Computed properties of MnFe4Pt2Pd3 (Pm)

This crystal was modelled from MnFe4Pt2Ni3 (Pm; itself made from NiFe by substitution) by replacing Ni by Pd.

Structure relaxed by PBE in the program VASP. Also run on that structure: r2SCAN (VASP). Relaxed separately: the machine-learned potential PET-OMat-S.

Computing times, on virtual CPUs of a shared server
Method | k-points | One run
PBE (VASP) | 5×12×4 | 3 min on 16 CPUs
r2SCAN (VASP) | 5×12×4 | 8.6 min on 16 CPUs
PET-OMat-S | n/a | under 1 s on 1 CPU
One run is the wall time to compute the 10-atom cell from scratch, at fixed geometry with those k-points, plus any analysis of its bands, orbitals and charges, which differs between methods.

The density of states is a broadened average over interpolated bands, and can be 20% or more from the value at the Fermi level itself. The formation energy's elemental references include antiferromagnetic fcc Mn. The spins were started parallel, and another order may lie lower.

data_MnFe4Pt2Pd3
_symmetry_space_group_name_H-M 'Pm'
_symmetry_Int_Tables_number 6
_cell_length_a 6.643
_cell_length_b 2.758
_cell_length_c 7.943
_cell_angle_alpha 90
_cell_angle_beta 103.91
_cell_angle_gamma 90
loop_
_atom_site_label
_atom_site_fract_x
_atom_site_fract_y
_atom_site_fract_z
Mn1 0.5972 0 0.7971
Fe1 0.0119 0 0.0066
Fe2 0.397 0 0.1965
Fe3 0.7992 0 0.4021
Fe4 0.1967 0 0.5987
Pd1 0.0963 0.5 0.3026
Pd2 0.9003 0.5 0.7025
Pd3 0.7046 0.5 0.1002
Pt1 0.4984 0.5 0.4932
Pt2 0.2985 0.5 0.9003

Property | Method and value
Formation energy (eV/atom) | PBE gives −0.144, PET-OMat-S gives −0.156
Spin moment per atom (μB) | PBE gives 1.75, r2SCAN gives 1.85
Volume per atom (Å³) | PBE gives 14.12, PET-OMat-S gives 14.10
Bulk modulus (GPa) | PET-OMat-S gives 158
Density of states at E_F (states/eV per atom) | PBE gives 0.71, r2SCAN gives 0.60

It has no band gap in PBE.

At 0 K, PET-OMat-S finds no imaginary vibration in a supercell of 80 atoms.